Relaxed structures: SiO2

The crystal structure of SiO2 was changed from P6222 to anatase, P3121 or P41212. The composition was held, and the atoms and the lattice relaxed within each structure's symmetry.

SiO2 (P6222), unstable to distortion according to a learned potential, relaxed in PBE+D3(BJ) (VASP):
{"group": "P6_222", "cell": {"a": 5.083, "c": 5.571}, "sites": [["O", "6j", 0.2072, 0.4143, 0.5], ["Si", "3c", 0, 0.5, "2/3"]]}

SiO2 (I41/amd), relaxed in PBEsol (GPAW):
{"group": "I4_1/amd", "origin": 2, "cell": {"a": 3.516, "c": 8.496}, "sites": [["O", "8e", 0, 0.25, 0.0834], ["Si", "4a", 0, 0.25, 0.875]]}

SiO2 (I41/amd), relaxed in PBE+D3(BJ) (VASP):
{"group": "I4_1/amd", "origin": 2, "cell": {"a": 3.506, "c": 8.47}, "sites": [["O", "8e", 0, 0.25, 0.0837], ["Si", "4a", 0, 0.25, 0.875]]}

SiO2 (P3121), relaxed in PBE+D3(BJ) (VASP):
{"group": "P3_121", "cell": {"a": 4.922, "c": 5.429}, "sites": [["O", "6c", 0.1375, 0.7269, 0.4474], ["Si", "3a", 0, 0.4665, "2/3"]]}

SiO2 (P41212), relaxed in PBE+D3(BJ) (VASP):
{"group": "P4_12_12", "cell": {"a": 4.946, "c": 6.82}, "sites": [["O", "8b", 0.1245, 0.2349, 0.8106], ["Si", "4a", 0.1901, 0.8099, 0.25]]}

SiO2 (P41212), relaxed in PBE (CP2K):
{"group": "P4_12_12", "cell": {"a": 5.043, "c": 7.04}, "sites": [["O", "8b", 0.1032, 0.2394, 0.8207], ["Si", "4a", 0.2019, 0.7981, 0.25]]}
